Relaxed structures: Pd4Mg3Al

The Mg and Al atoms of Pd4Mg3Al were arranged in different patterns on the sites that they share. All patterns used one cell of 16 atoms with 8 of these sites, and the atoms and the lattice relaxed.

Pd4Mg3Al (Im-3m), relaxed in TPSS (VASP):
{"group": "Im-3m", "cell": {"a": 6.264}, "sites": [["Al", "2a", 0, 0, 0], ["Mg", "6b", 0, 0, 0.5], ["Pd", "8c", 0.25, 0.25, 0.25]]}

Pd4Mg3Al (Im-3m), relaxed in mBEEF (VASP):
{"group": "Im-3m", "cell": {"a": 6.211}, "sites": [["Al", "2a", 0, 0, 0], ["Mg", "6b", 0, 0, 0.5], ["Pd", "8c", 0.25, 0.25, 0.25]]}

Pd4Mg3Al (P4/mmm), P4/mmm order with 50% unlike pairs, relaxed in r2SCAN (VASP):
{"group": "P4/mmm", "cell": {"a": 4.364, "c": 6.403}, "sites": [["Al", "1b", 0, 0, 0.5], ["Mg", "1a", 0, 0, 0], ["Mg", "1c", 0.5, 0.5, 0], ["Mg", "1d", 0.5, 0.5, 0.5], ["Pd", "4i", 0, 0.5, 0.2614]]}

Pd4Mg3Al (P4/mmm), P4/mmm order with 50% unlike pairs, relaxed in PBEsol (VASP):
{"group": "P4/mmm", "cell": {"a": 4.338, "c": 6.426}, "sites": [["Al", "1b", 0, 0, 0.5], ["Mg", "1a", 0, 0, 0], ["Mg", "1c", 0.5, 0.5, 0], ["Mg", "1d", 0.5, 0.5, 0.5], ["Pd", "4i", 0, 0.5, 0.262]]}

Pd4Mg3Al (P4/mmm), P4/mmm order with 50% unlike pairs, relaxed in mBEEF (VASP):
{"group": "P4/mmm", "cell": {"a": 4.341, "c": 6.389}, "sites": [["Al", "1b", 0, 0, 0.5], ["Mg", "1a", 0, 0, 0], ["Mg", "1c", 0.5, 0.5, 0], ["Mg", "1d", 0.5, 0.5, 0.5], ["Pd", "4i", 0, 0.5, 0.2624]]}

Pd4Mg3Al (P4/mmm), P4/mmm order with 33% unlike pairs, relaxed in r2SCAN (VASP):
{"group": "P4/mmm", "cell": {"a": 6.307, "c": 3.075}, "sites": [["Al", "1b", 0, 0, 0.5], ["Mg", "1d", 0.5, 0.5, 0.5], ["Mg", "2e", 0, 0.5, 0.5], ["Pd", "4j", 0.2388, 0.2388, 0]]}

Pd4Mg3Al (P4/mmm), P4/mmm order with 33% unlike pairs, relaxed in PBEsol (VASP):
{"group": "P4/mmm", "cell": {"a": 6.302, "c": 3.056}, "sites": [["Al", "1b", 0, 0, 0.5], ["Mg", "1d", 0.5, 0.5, 0.5], ["Mg", "2e", 0, 0.5, 0.5], ["Pd", "4j", 0.2383, 0.2383, 0]]}

Pd4Mg3Al (P4/mmm), P4/mmm order with 33% unlike pairs, relaxed in TPSS (VASP):
{"group": "P4/mmm", "cell": {"a": 6.343, "c": 3.078}, "sites": [["Al", "1b", 0, 0, 0.5], ["Mg", "1d", 0.5, 0.5, 0.5], ["Mg", "2e", 0, 0.5, 0.5], ["Pd", "4j", 0.2384, 0.2384, 0]]}

Pd4Mg3Al (P4/mmm), P4/mmm order with 33% unlike pairs, relaxed in mBEEF (VASP):
{"group": "P4/mmm", "cell": {"a": 6.285, "c": 3.058}, "sites": [["Al", "1b", 0, 0, 0.5], ["Mg", "1d", 0.5, 0.5, 0.5], ["Mg", "2e", 0, 0.5, 0.5], ["Pd", "4j", 0.2378, 0.2378, 0]]}
